Relaxed structures: ScGaAlN3

One point defect at a time was put into ScGaAlN3: Al vacancy (site 2 of 2); N interstitial. The perfect cell has 36 atoms. Its lattice was held, and the atoms relaxed.

ScGaAlN3 (P3m1), relaxed in PBE (VASP):
{"group": "P3m1", "cell": {"a": 3.284, "c": 15.845}, "sites": [["Al", "1b", "1/3", "2/3", 0.0026], ["Al", "1b", "1/3", "2/3", 0.3383], ["Ga", "1a", 0, 0, 0.4975], ["Ga", "1b", "1/3", "2/3", 0.6612], ["N", "1a", 0, 0, 0.3034], ["N", "1a", 0, 0, 0.6233], ["N", "1a", 0, 0, 0.968], ["N", "1b", "1/3", "2/3", 0.1217], ["N", "1b", "1/3", "2/3", 0.4592], ["N", "1b", "1/3", "2/3", 0.7856], ["Sc", "1a", 0, 0, 0.1673], ["Sc", "1a", 0, 0, 0.8319]]}

A neutral Al vacancy (site 2 of 2) in ScGaAlN3 (P3m1), 36-atom cell, spin-polarized, relaxed in PBE (VASP) (doubtful: a reported test of magnetic order or of stability may not show what is said of it):
{"group": "P31m", "cell": {"a": 5.688, "c": 15.845}, "sites": [["Al", "1a", 0, 0, 0.3342], ["Al", "2b", "1/3", "2/3", 0.34], ["Al", "2b", "1/3", "2/3", 0.996], ["Ga", "1a", 0, 0, 0.6645], ["Ga", "2b", "1/3", "2/3", 0.666], ["Ga", "3c", 0, 0.3324, 0.4988], ["N", "1a", 0, 0, 0.1418], ["N", "1a", 0, 0, 0.4584], ["N", "1a", 0, 0, 0.7872], ["N", "2b", "1/3", "2/3", 0.1128], ["N", "2b", "1/3", "2/3", 0.4612], ["N", "2b", "1/3", "2/3", 0.7878], ["N", "3c", 0, 0.3325, 0.6246], ["N", "3c", 0, 0.3394, 0.3048], ["N", "3c", 0, 0.6123, 0.9425], ["Sc", "3c", 0, 0.3312, 0.8502], ["Sc", "3c", 0, 0.3379, 0.167]]}

A neutral N interstitial in ScGaAlN3 (P3m1), 36-atom cell, spin-polarized, relaxed in PBE (VASP):
37
Lattice="0 5.6883 0 -4.9262 -2.8442 0 0 0 15.8451" pbc="T T T"
Al -3.266 -1.86 0.02
Al -0.022 3.758 0.02
N -1.731 0.999 1.838
N -3.23 -1.827 1.888
N -0.033 3.711 1.888
Sc -0.001 0.001 2.416
Sc -3.285 0.032 2.689
Sc -1.671 2.829 2.689
N -0.544 0.314 4.428
N -4.298 2.481 4.621
N -3.274 -0.105 4.896
N -1.545 2.888 4.896
Al -4.828 0.765 5.445
Al -3.076 3.799 5.445
Al -1.857 1.072 5.461
N -4.921 0.948 7.332
N -1.655 0.956 7.335
N -3.282 3.788 7.332
Ga -4.925 2.844 7.917
Ga -3.284 -0.007 7.964
Ga -1.635 2.847 7.964
N -3.287 0.001 9.927
N -0.006 0.003 9.884
N -1.644 2.847 9.927
Ga -3.3 -1.902 10.515
Ga -1.634 0.943 10.518
Ga -0.003 3.809 10.515
N -3.316 -1.906 12.456
N -1.625 0.938 12.463
N -0.007 3.825 12.456
Sc -3.294 0.004 13.151
Sc -1.65 2.851 13.151
Sc -0.006 0.003 13.25
N -3.31 0.01 15.26
N -1.663 2.862 15.26
N -0.011 0.007 15.399
Al -1.696 0.979 15.84
